Relaxed structures: Mg4Ta2Se9

One point defect at a time was put into Mg4Ta2Se9: Mg vacancy (site 1 of 2); O interstitial. The perfect cell has 30 atoms. Its lattice was held, and the atoms relaxed.

A neutral Mg vacancy (site 1 of 2) in Mg4Ta2Se9 (P-3c1), 30-atom cell, spin-polarized, relaxed in PBEsol (VASP):
29
Lattice="0 -5.7256 3.3057 0 5.7256 3.3057 -18.039 0 0" pbc="T T T"
Ta -15.306 0 0
Ta -11.919 0 0
Ta -6.121 0 0
Ta -2.673 0 0
Se -4.523 -1.766 1.027
Se -10.532 -1.788 1.147
Se -16.486 1.82 1.115
Se -13.502 0.026 2.057
Se -7.507 0.099 2.124
Se -1.535 -3.843 2.242
Se -1.535 -0.02 2.162
Se -7.507 3.837 2.33
Se -13.502 3.931 2.3
Mg -17.887 -1.909 3.306
Mg -12.178 -1.909 3.306
Mg -8.788 -1.909 3.306
Mg -3.154 -1.909 3.306
Mg -14.974 1.909 3.306
Mg -9.245 1.909 3.306
Mg -5.863 1.909 3.306
Se -4.523 -3.953 4.322
Se -10.532 -3.838 4.281
Se -16.486 3.85 4.324
Se -10.532 -0.099 4.489
Se -16.486 0.055 4.478
Se -4.523 -0.006 4.568
Se -1.535 -1.863 5.513
Se -7.507 1.79 5.464
Se -13.502 1.768 5.56

A neutral O interstitial in Mg4Ta2Se9 (P-3c1), 30-atom cell, relaxed in PBEsol (VASP):
31
Lattice="0 -5.7256 3.3057 0 5.7256 3.3057 -18.039 0 0" pbc="T T T"
Ta -3.226 0.411 0.238
O -5.019 1.085 0.827
Se -10.63 -1.896 1.13
Se -16.609 1.69 1.122
Se -3.351 2.529 1.749
Se -13.582 -0.118 1.979
Se -1.424 -0.138 1.988
Se -7.696 -0.03 2.099
Se -1.685 -3.793 2.227
Se -7.418 3.636 2.178
Se -13.62 3.843 2.25
Mg -5.746 1.756 2.916
Mg -3.233 -1.603 3.073
Mg -17.936 -2.032 3.243
Mg -9.318 1.897 3.192
Mg -8.908 -2.11 3.289
Mg -12.313 -2.033 3.273
Mg -14.91 1.735 3.271
Mg -0.263 1.81 3.344
Ta -15.316 5.639 3.337
Ta -6.429 5.709 3.308
Se -10.686 -3.927 4.243
Se -16.513 3.659 4.281
Se -4.644 3.956 4.262
Se -10.566 -0.193 4.407
Se -16.614 -0.054 4.466
Se -4.557 0.092 4.606
Se -7.602 1.696 5.315
Se -1.52 -1.759 5.544
Se -13.609 1.62 5.554
Ta -11.891 -0.174 6.461
